TlPbI2Br (P21/m)

This crystal was built from CsPbI2Br (P21/m) by replacing Cs by Tl, then relaxing it anew from a structure of space group P21/m.

Method
The geometry is from PBEsol (ABINIT, 22 Ha cutoff) under symmetry constraints. Single-point runs followed with GLLB-SC (GPAW). Values from the machine-learned potential MACE-MPA-0 follow a separate relaxation.

Computing times, on virtual CPUs of a shared server
Method | k-points | One run
PBEsol (ABINIT) | 5×2×4 | 4 min on 16 CPUs
GLLB-SC (GPAW) | 5×2×4 | not given
MACE-MPA-0 | n/a | under 1 s on 1 CPU
One run is the wall time to compute the 10-atom cell from scratch, at fixed geometry with those k-points, plus any analysis of its bands, orbitals and charges, which differs between methods.

The cell's proportions changed by 30% as it relaxed. A machine-learned potential finds that this structure, once disturbed, distorts and gains at least 39 meV per atom. Spin-orbit coupling is left out of the properties listed below, though the crystal holds I, Pb and Tl. The formation energy's elemental references include the Br2 molecule and the I2 molecule.

Properties
Property | Method and value
Band gap (eV) | GLLB-SC gives 3.13
Formation energy (eV/atom) | PBEsol gives −0.774, MACE-MPA-0 gives −0.833
Volume per atom (Å³) | PBEsol gives 43.55, MACE-MPA-0 gives 47.07
Harmonic-mean electron mass (m_e) | GLLB-SC gives 0.355

Local-orbital LDA in the program PySCF disagrees on the band gap, giving 1.52 eV. AM05 in the program VASP disagrees on the band gap, giving 1.72 eV.

Stability
At 0 K, MACE-MPA-0 finds almost no stiffness against one strain.

Structure
The crystal is monoclinic (P21/m). Its primitive cell in extended XYZ format, in Å:
10
Lattice="4.4116 0 0.1101 0 16.9592 0 -0.0861 0 5.8183" pbc="T T T"
Br 2.163 0 2.964
Br 2.163 8.48 2.964
I -0.085 14.615 5.784
I 4.411 6.136 0.145
I 4.411 2.344 0.145
I -0.085 10.824 5.784
Tl 2.158 12.719 1.803
Tl 2.168 4.24 4.125
Pb 2.206 0 0.055
Pb 2.206 8.48 0.055